Relaxed structures: Mg4La5Ag

In Mg4La5Ag, one Ag atom in 4 was replaced by Li, Cu or In. All runs used one cell of 40 atoms, in which the atoms and the lattice relaxed.

Mg4La5Ag (P4/mmm), relaxed in r2SCAN:
{"group": "P4/mmm", "cell": {"a": 3.957, "c": 19.604}, "sites": [["Ag", "1d", 0.5, 0.5, 0.5], ["La", "1a", 0, 0, 0], ["La", "2g", 0, 0, 0.2051], ["La", "2g", 0, 0, 0.4079], ["Mg", "2h", 0.5, 0.5, 0.1029], ["Mg", "2h", 0.5, 0.5, 0.3039]]}

Mg4La5Ag (P4/mmm), relaxed in PBEsol:
{"group": "P4/mmm", "cell": {"a": 3.898, "c": 19.149}, "sites": [["Ag", "1d", 0.5, 0.5, 0.5], ["La", "1a", 0, 0, 0], ["La", "2g", 0, 0, 0.2049], ["La", "2g", 0, 0, 0.4089], ["Mg", "2h", 0.5, 0.5, 0.1027], ["Mg", "2h", 0.5, 0.5, 0.3047]]}

Mg4La5Ag (P4/mmm), relaxed in HSE06:
{"group": "P4/mmm", "cell": {"a": 3.962, "c": 19.64}, "sites": [["Ag", "1d", 0.5, 0.5, 0.5], ["La", "1a", 0, 0, 0], ["La", "2g", 0, 0, 0.2049], ["La", "2g", 0, 0, 0.4055], ["Mg", "2h", 0.5, 0.5, 0.1027], ["Mg", "2h", 0.5, 0.5, 0.3025]]}

Mg4La5Ag (P4/mmm), relaxed in HSE03:
{"group": "P4/mmm", "cell": {"a": 3.963, "c": 19.633}, "sites": [["Ag", "1d", 0.5, 0.5, 0.5], ["La", "1a", 0, 0, 0], ["La", "2g", 0, 0, 0.2045], ["La", "2g", 0, 0, 0.4056], ["Mg", "2h", 0.5, 0.5, 0.1025], ["Mg", "2h", 0.5, 0.5, 0.3025]]}

Li substituting for Ag in Mg4La5Ag (P4/mmm), 1 in 4, relaxed in r2SCAN:
{"group": "I4/mmm", "cell": {"a": 7.922, "c": 39.29}, "sites": [["Ag", "2a", 0, 0, 0], ["Ag", "4c", 0, 0.5, 0], ["La", "8f", 0.25, 0.25, 0.25], ["La", "16m", 0.2444, 0.2444, 0.0468], ["La", "16m", 0.2476, 0.2476, 0.3521], ["Li", "2b", 0, 0, 0.5], ["Mg", "4e", 0, 0, 0.1001], ["Mg", "4e", 0, 0, 0.1981], ["Mg", "4e", 0, 0, 0.3007], ["Mg", "4e", 0, 0, 0.4037], ["Mg", "8g", 0, 0.5, 0.0987], ["Mg", "8g", 0, 0.5, 0.1987]]}

Li substituting for Ag in Mg4La5Ag (P4/mmm), 1 in 4, relaxed in PBEsol:
{"group": "I4/mmm", "cell": {"a": 7.795, "c": 38.466}, "sites": [["Ag", "2a", 0, 0, 0], ["Ag", "4c", 0, 0.5, 0], ["La", "8f", 0.25, 0.25, 0.25], ["La", "16m", 0.2447, 0.2447, 0.0464], ["La", "16m", 0.2481, 0.2481, 0.3521], ["Li", "2b", 0, 0, 0.5], ["Mg", "4e", 0, 0, 0.0995], ["Mg", "4e", 0, 0, 0.1983], ["Mg", "4e", 0, 0, 0.3006], ["Mg", "4e", 0, 0, 0.404], ["Mg", "8g", 0, 0.5, 0.0983], ["Mg", "8g", 0, 0.5, 0.1988]]}

Li substituting for Ag in Mg4La5Ag (P4/mmm), 1 in 4, relaxed in HSE06:
{"group": "I4/mmm", "cell": {"a": 7.933, "c": 39.336}, "sites": [["Ag", "2a", 0, 0, 0], ["Ag", "4c", 0, 0.5, 0], ["La", "8f", 0.25, 0.25, 0.25], ["La", "16m", 0.2457, 0.2457, 0.0479], ["La", "16m", 0.2483, 0.2483, 0.3521], ["Li", "2b", 0, 0, 0.5], ["Mg", "4e", 0, 0, 0.1003], ["Mg", "4e", 0, 0, 0.1984], ["Mg", "4e", 0, 0, 0.3007], ["Mg", "4e", 0, 0, 0.4028], ["Mg", "8g", 0, 0.5, 0.0993], ["Mg", "8g", 0, 0.5, 0.1988]]}

Cu substituting for Ag in Mg4La5Ag (P4/mmm), 1 in 4, relaxed in r2SCAN:
{"group": "I4/mmm", "cell": {"a": 7.884, "c": 39.264}, "sites": [["Ag", "2a", 0, 0, 0], ["Ag", "4c", 0, 0.5, 0], ["Cu", "2b", 0, 0, 0.5], ["La", "8f", 0.25, 0.25, 0.25], ["La", "16m", 0.2435, 0.2435, 0.4551], ["La", "16m", 0.2483, 0.2483, 0.1472], ["Mg", "4e", 0, 0, 0.0957], ["Mg", "4e", 0, 0, 0.1989], ["Mg", "4e", 0, 0, 0.3021], ["Mg", "4e", 0, 0, 0.4011], ["Mg", "8g", 0, 0.5, 0.0973], ["Mg", "8g", 0, 0.5, 0.1984]]}

Cu substituting for Ag in Mg4La5Ag (P4/mmm), 1 in 4, relaxed in PBEsol:
{"group": "I4/mmm", "cell": {"a": 7.764, "c": 38.376}, "sites": [["Ag", "2a", 0, 0, 0], ["Ag", "4c", 0, 0.5, 0], ["Cu", "2b", 0, 0, 0.5], ["La", "8f", 0.25, 0.25, 0.25], ["La", "16m", 0.2437, 0.2437, 0.4556], ["La", "16m", 0.2483, 0.2483, 0.1473], ["Mg", "4e", 0, 0, 0.0952], ["Mg", "4e", 0, 0, 0.199], ["Mg", "4e", 0, 0, 0.302], ["Mg", "4e", 0, 0, 0.4014], ["Mg", "8g", 0, 0.5, 0.097], ["Mg", "8g", 0, 0.5, 0.1985]]}

Cu substituting for Ag in Mg4La5Ag (P4/mmm), 1 in 4, relaxed in HSE06:
{"group": "I4/mmm", "cell": {"a": 7.903, "c": 39.268}, "sites": [["Ag", "2a", 0, 0, 0], ["Ag", "4c", 0, 0.5, 0], ["Cu", "2b", 0, 0, 0.5], ["La", "8f", 0.25, 0.25, 0.25], ["La", "16m", 0.2451, 0.2451, 0.4536], ["La", "16m", 0.2487, 0.2487, 0.1472], ["Mg", "4e", 0, 0, 0.097], ["Mg", "4e", 0, 0, 0.1989], ["Mg", "4e", 0, 0, 0.3019], ["Mg", "4e", 0, 0, 0.4007], ["Mg", "8g", 0, 0.5, 0.0982], ["Mg", "8g", 0, 0.5, 0.1985]]}

In substituting for Ag in Mg4La5Ag (P4/mmm), 1 in 4, relaxed in r2SCAN:
{"group": "I4/mmm", "cell": {"a": 7.956, "c": 39.092}, "sites": [["Ag", "2a", 0, 0, 0], ["Ag", "4c", 0, 0.5, 0], ["In", "2b", 0, 0, 0.5], ["La", "8f", 0.25, 0.25, 0.25], ["La", "16m", 0.2452, 0.2452, 0.0464], ["La", "16m", 0.247, 0.247, 0.3521], ["Mg", "4e", 0, 0, 0.1001], ["Mg", "4e", 0, 0, 0.1984], ["Mg", "4e", 0, 0, 0.3004], ["Mg", "4e", 0, 0, 0.4036], ["Mg", "8g", 0, 0.5, 0.0986], ["Mg", "8g", 0, 0.5, 0.1987]]}

In substituting for Ag in Mg4La5Ag (P4/mmm), 1 in 4, relaxed in PBEsol:
{"group": "I4/mmm", "cell": {"a": 7.843, "c": 38.144}, "sites": [["Ag", "2a", 0, 0, 0], ["Ag", "4c", 0, 0.5, 0], ["In", "2b", 0, 0, 0.5], ["La", "8f", 0.25, 0.25, 0.25], ["La", "16m", 0.2452, 0.2452, 0.0458], ["La", "16m", 0.2476, 0.2476, 0.352], ["Mg", "4e", 0, 0, 0.0999], ["Mg", "4e", 0, 0, 0.1985], ["Mg", "4e", 0, 0, 0.3005], ["Mg", "4e", 0, 0, 0.4039], ["Mg", "8g", 0, 0.5, 0.0982], ["Mg", "8g", 0, 0.5, 0.1988]]}

In substituting for Ag in Mg4La5Ag (P4/mmm), 1 in 4, relaxed in HSE06:
{"group": "I4/mmm", "cell": {"a": 7.952, "c": 39.283}, "sites": [["Ag", "2a", 0, 0, 0], ["Ag", "4c", 0, 0.5, 0], ["In", "2b", 0, 0, 0.5], ["La", "8f", 0.25, 0.25, 0.25], ["La", "16m", 0.2468, 0.2468, 0.0476], ["La", "16m", 0.2474, 0.2474, 0.3522], ["Mg", "4e", 0, 0, 0.1001], ["Mg", "4e", 0, 0, 0.1988], ["Mg", "4e", 0, 0, 0.3005], ["Mg", "4e", 0, 0, 0.4026], ["Mg", "8g", 0, 0.5, 0.0991], ["Mg", "8g", 0, 0.5, 0.1988]]}

In substituting for Ag in Mg4La5Ag (P4/mmm), 1 in 4, relaxed in HSE03:
{"group": "I4/mmm", "cell": {"a": 7.949, "c": 39.326}, "sites": [["Ag", "2a", 0, 0, 0], ["Ag", "4c", 0, 0.5, 0], ["In", "2b", 0, 0, 0.5], ["La", "8f", 0.25, 0.25, 0.25], ["La", "16m", 0.2473, 0.2473, 0.0476], ["La", "16m", 0.2476, 0.2476, 0.352], ["Mg", "4e", 0, 0, 0.1001], ["Mg", "4e", 0, 0, 0.1988], ["Mg", "4e", 0, 0, 0.3004], ["Mg", "4e", 0, 0, 0.4026], ["Mg", "8g", 0, 0.5, 0.0992], ["Mg", "8g", 0, 0.5, 0.1989]]}
